Relaxed structures: Mn3Ga

Hydrostatic pressure was applied to Mn3Ga. The atoms and the lattice relaxed at each pressure.

Mn3Ga (P63/mmc), at 2 GPa, spin-polarized, not the ground state, relaxed in PBEsol (VASP):
{"group": "P6_3/mmc", "cell": {"a": 5.047, "c": 4.078}, "sites": [["Ga", "2d", "1/3", "2/3", 0.75], ["Mn", "6h", 0.1596, 0.3191, 0.25]]}

Mn3Ga (P63/mmc), at 4 GPa, spin-polarized, not the ground state, relaxed in PBEsol (VASP):
{"group": "P6_3/mmc", "cell": {"a": 5.032, "c": 4.067}, "sites": [["Ga", "2d", "1/3", "2/3", 0.75], ["Mn", "6h", 0.1599, 0.3197, 0.25]]}

Mn3Ga (P63/mmc), at 6 GPa, spin-polarized, not the ground state, relaxed in PBEsol (VASP):
{"group": "P6_3/mmc", "cell": {"a": 5.015, "c": 4.056}, "sites": [["Ga", "2d", "1/3", "2/3", 0.75], ["Mn", "6h", 0.1602, 0.3205, 0.25]]}

Mn3Ga (P63/mmc), at 6 GPa, spin-polarized, not the ground state, relaxed in LDA (GPAW) (doubtful):
{"group": "P6_3/mmc", "cell": {"a": 4.959, "c": 4.028}, "sites": [["Ga", "2d", "1/3", "2/3", 0.75], ["Mn", "6h", 0.1617, 0.3234, 0.25]]}
